Crystal record: Nb4Ni3Pt (Fmm2)

Nb4Ni3Pt was derived from NbPt (Pmma) by replacing 75% of the Pt by Ni in an ordered pattern.

Method
r2SCAN: meta-GGA DFT (VASP), gave the structure
PET-OMat-S: machine-learned potential, relaxed for itself

Computing times, on virtual CPUs of a shared AMD EPYC server
Method | k-points | One run
r2SCAN (VASP) | 9×9×9 | not given
r2SCAN (GPAW) | 9×9×9 | 5.9 min on 8 CPUs
PET-OMat-S | n/a | under 1 s on 1 CPU
One run is the wall time to compute the 8-atom cell from scratch, at fixed geometry with those k-points, plus any analysis of its bands, orbitals and charges, which differs between methods.

A machine-learned potential finds that this structure, once disturbed, distorts and gains at least 14 meV per atom. The properties listed below are for a state with no moment on Ni. The density of states is a broadened average over interpolated bands, and can be 20% or more from the value at the Fermi level itself.

Structure
data_Nb4Ni3Pt
_symmetry_space_group_name_H-M 'Fmm2'
_symmetry_Int_Tables_number 42
_cell_length_a 5.418
_cell_length_b 8.927
_cell_length_c 9.723
_cell_angle_alpha 90
_cell_angle_beta 90
_cell_angle_gamma 90
loop_
_atom_site_label
_atom_site_fract_x
_atom_site_fract_y
_atom_site_fract_z
Nb1 0.2486 0 0.2201
Nb2 0.25 0.25 0.0322
Ni1 0 0 0.4573
Pt1 0 0 0.958
Ni2 0 0.2467 0.2901

Properties
Property | Method and value
Formation energy (eV/atom) | r2SCAN gives −0.251, PET-OMat-S gives −0.248
Volume per atom (Å³) | r2SCAN gives 14.70, PET-OMat-S gives 15.04
Density of states within 0.4 eV of E_F (states/eV per atom) | r2SCAN gives 0.94

It has no band gap in r2SCAN, and the states at the Fermi level are mainly Nb d and Ni d.

Stability
At 0 K, PET-OMat-S finds it unstable against strain.